Relaxed structures: BaSrPI

One point defect at a time was put into BaSrPI: Ba vacancy; Sr-on-Ba antisite; I interstitial. The perfect cell has 28 atoms. Its lattice was held, and the atoms relaxed.

A neutral Ba vacancy in BaSrPI (R3m), 28-atom cell, spin-polarized, relaxed in PBEsol (GPAW):
{"group": "R3", "cell": {"a": 12.105, "c": 23.943}, "sites": [["Ba", "9b", 0.0515, 0.8091, 0.9007], ["Ba", "9b", 0.1409, 0.4235, 0.2343], ["I", "3a", 0, 0, 0.0045], ["I", "9b", 0.0473, 0.8109, 0.6717], ["I", "9b", 0.1409, 0.4252, 0.0062], ["P", "3a", 0, 0, 0.4979], ["P", "9b", 0.0481, 0.8027, 0.1577], ["P", "9b", 0.1441, 0.4281, 0.4973], ["Sr", "3a", 0, 0, 0.7681], ["Sr", "9b", 0.0524, 0.8164, 0.4316], ["Sr", "9b", 0.1418, 0.4291, 0.7662]]}

A neutral Sr-on-Ba antisite in BaSrPI (R3m), 28-atom cell, relaxed in PBEsol (GPAW):
{"group": "R3", "cell": {"a": 12.105, "c": 23.943}, "sites": [["Ba", "9b", 0.0494, 0.8098, 0.8996], ["Ba", "9b", 0.1423, 0.4271, 0.2332], ["I", "3a", 0, 0, 0.0049], ["I", "9b", 0.0485, 0.8098, 0.6719], ["I", "9b", 0.1492, 0.437, 0.0028], ["P", "3a", 0, 0, 0.4969], ["P", "9b", 0.0466, 0.812, 0.1633], ["P", "9b", 0.1434, 0.4278, 0.4962], ["Sr", "3a", 0, 0, 0.2267], ["Sr", "3a", 0, 0, 0.7673], ["Sr", "9b", 0.0458, 0.8083, 0.4342], ["Sr", "9b", 0.1418, 0.4285, 0.7669]]}

A neutral I interstitial in BaSrPI (R3m), 28-atom cell, relaxed in PBEsol (GPAW):
29
Lattice="6.8628 -1.3207 -7.9811 2.2876 -6.6037 7.9811 -4.5752 -5.283 -7.9811" pbc="T T T"
Ba 2.119 -6.948 -10.58
I 2.047 -9.467 -7.957
I 4.18 -5.694 -7.972
I -0.135 -5.491 -7.903
Sr 6.107 -3.995 -6.086
Sr 4.167 -8.342 -5.747
Sr 2.083 -12.058 -5.622
Sr 2.026 -4.171 -5.624
Sr -0.169 -7.947 -5.451
Sr -2.385 -4.255 -5.544
P -3.081 -7.243 -4.815
I 6.716 -6.854 -4.338
P 4.402 -10.814 -4.154
P 4.247 -2.832 -4.194
P -0.155 -10.672 -4.109
P 2.28 -6.785 -4.09
P -0.117 -2.734 -4.106
P -1.805 -6.317 -3.425
Ba 6.678 -9.736 -2.392
Ba 2.161 -9.421 -2.394
Ba -2.303 -9.187 -2.422
Ba 4.358 -5.371 -2.392
Ba 2.123 -1.407 -2.399
Ba 0.337 -5.206 -2.119
I 8.849 -7.949 -0.106
I 4.532 -8.15 -0.017
I -0.08 -8.102 0.182
I 2.413 -4.064 0.219
Sr 2.456 -6.899 2.227
